Mo5CrN6 (C2/m)

The starting structure is that of MoN (P6_3/mmc), with 1/6 of the Mo replaced by Cr in one ordered arrangement.

How was it computed?
VASP relaxed the cell in PBEsol, with PBE PAW potentials (N, Cr_pv, Mo_sv), a 520 eV cutoff, Gaussian smearing of 0.1 eV. A copy was also relaxed with the machine-learned potential SevenNet-0.

Computing times, on virtual CPUs of a shared server
Method | k-points | One run
PBEsol (VASP) | 10×5×10 | 4.3 min on 6 CPUs
SevenNet-0 | n/a | under 1 s on 1 CPU
One run is the wall time to compute the 12-atom cell from scratch, at fixed geometry with those k-points, plus any analysis of its bands, orbitals and charges, which differs between methods.

A machine-learned potential finds that this structure, once disturbed, distorts and gains at least 8 meV per atom. The density of states is a broadened average over interpolated bands, and can be 20% or more from the value at the Fermi level itself. The properties listed below are for a state with no moment on Cr. The k-mesh alone can make changes of about 3% in the density of states, so its trend here is hardly resolved.

Where are the atoms?
The crystal is monoclinic (C2/m). Its primitive cell in POSCAR format:
Mo5CrN6
1.0
-2.8117 0 0
0 -0.0005 5.5595
1.4059 7.2992 0.0004
N Cr Mo
6 1 5
Direct
0.1088 0.7586 0.2175
0.553 0.2362 0.1059
0.447 0.7638 0.8941
0.8912 0.2414 0.7825
0.7776 0.7451 0.5552
0.2224 0.2549 0.4448
0 0 0
0.6664 0.9994 0.3328
0.6639 0.4991 0.3277
0 0.5 0
0.3336 0.0006 0.6672
0.3361 0.5009 0.6723

What is known of its stability?
At 0 K, SevenNet-0 finds it unstable, with imaginary vibration at the zone centre (down to 88i cm⁻¹).

What does the calculation predict?
Method | Formation energy (eV/atom) | Volume per atom (Å³) | Bulk modulus (GPa) | Density of states within 0.4 eV of E_F (states/eV per atom)
PBEsol | −0.626 | 9.51 | n/a | 0.55
SevenNet-0 | −0.475 | 9.97 | 328 | n/a

It has no band gap in PBEsol, and the states at the Fermi level are mainly Mo d and Cr d.